Relaxed structures: YSc2InN4

In YSc2InN4, every Sc atom was replaced by Al or Ga. Each began in the structure of YSc2InN4, and the atoms and the lattice relaxed within its symmetry.

YGa2InN4 (Pmm2), held on the lattice of YSc2InN4, relaxed in PBE (VASP):
{"group": "Pmm2", "cell": {"a": 3.304, "b": 4.678, "c": 6.596}, "sites": [["Ga", "1a", 0, 0, 0.0076], ["Ga", "1d", 0.5, 0.5, 0.2397], ["In", "1d", 0.5, 0.5, 0.761], ["N", "1b", 0, 0.5, 0.0225], ["N", "1b", 0, 0.5, 0.4817], ["N", "1c", 0.5, 0, 0.2265], ["N", "1c", 0.5, 0, 0.7727], ["Y", "1a", 0, 0, 0.4885]]}
